Crystal record: Nb2MoSe4Te2 (P-6m2)

This crystal was derived from W2MoSe4Te2 (P-6m2) by replacing W by Nb.

Method
Structure relaxed by r2SCAN+rVV10 in the program VASP. Also run on that structure: the hybrid HSE06 (VASP). Relaxed separately: rev-vdW-DF2 (VASP).

Computing times, on virtual CPUs of a shared Intel Xeon server
Method | k-points | One run
r2SCAN+rVV10 (VASP) | 11×11×2 | 4.4 min on 4 CPUs
rev-vdW-DF2 (VASP) | 11×11×2 | 4.5 min on 6 CPUs
TASK (VASP) | 11×11×2 | 3.7 min on 2 CPUs
HSEsol (VASP) | 6×6×1 | 6.3 min on 16 CPUs
HSE06 (VASP) | 10×10×2 | 28 min on 16 CPUs
One run is the wall time to compute the 9-atom cell from scratch, at fixed geometry with those k-points, plus any analysis of its bands, orbitals and charges, which differs between methods. HSE06 (VASP) takes its exact exchange from every second k-point along each axis.

A machine-learned potential finds that this structure, once disturbed, distorts and gains at least 13 meV per atom. HSE06 tends to make a metal's bands too wide and its moments too large, so a GGA is often nearer to measurement. The density of states is a broadened average over interpolated bands, and can be 20% or more from the value at the Fermi level itself.

Structure
The crystal is hexagonal (P-6m2). Its primitive cell in fractional coordinates:
a, b, c = 3.489, 3.489, 20.474 Å; α, β, γ = 90°, 90°, 120°
Se 0.3333 0.6667 0.25
Se 0.3333 0.6667 0.75
Se 0.3333 0.6667 0.4118
Se 0.3333 0.6667 0.5882
Mo 0.3333 0.6667 0
Te 0 0 0.089
Te 0 0 0.911
Nb 0 0 0.3311
Nb 0 0 0.6689

Properties
Property | Method and value
Formation energy (eV/atom) | r2SCAN+rVV10 gives −0.752, rev-vdW-DF2 gives −0.660
Volume per atom (Å³) | r2SCAN+rVV10 gives 23.98, rev-vdW-DF2 gives 23.39
Density of states at E_F (states/eV per atom) | r2SCAN+rVV10 gives 0.77, HSE06 gives 0.54, rev-vdW-DF2 gives 0.79

It has no band gap in r2SCAN+rVV10. It has none in HSE06 either.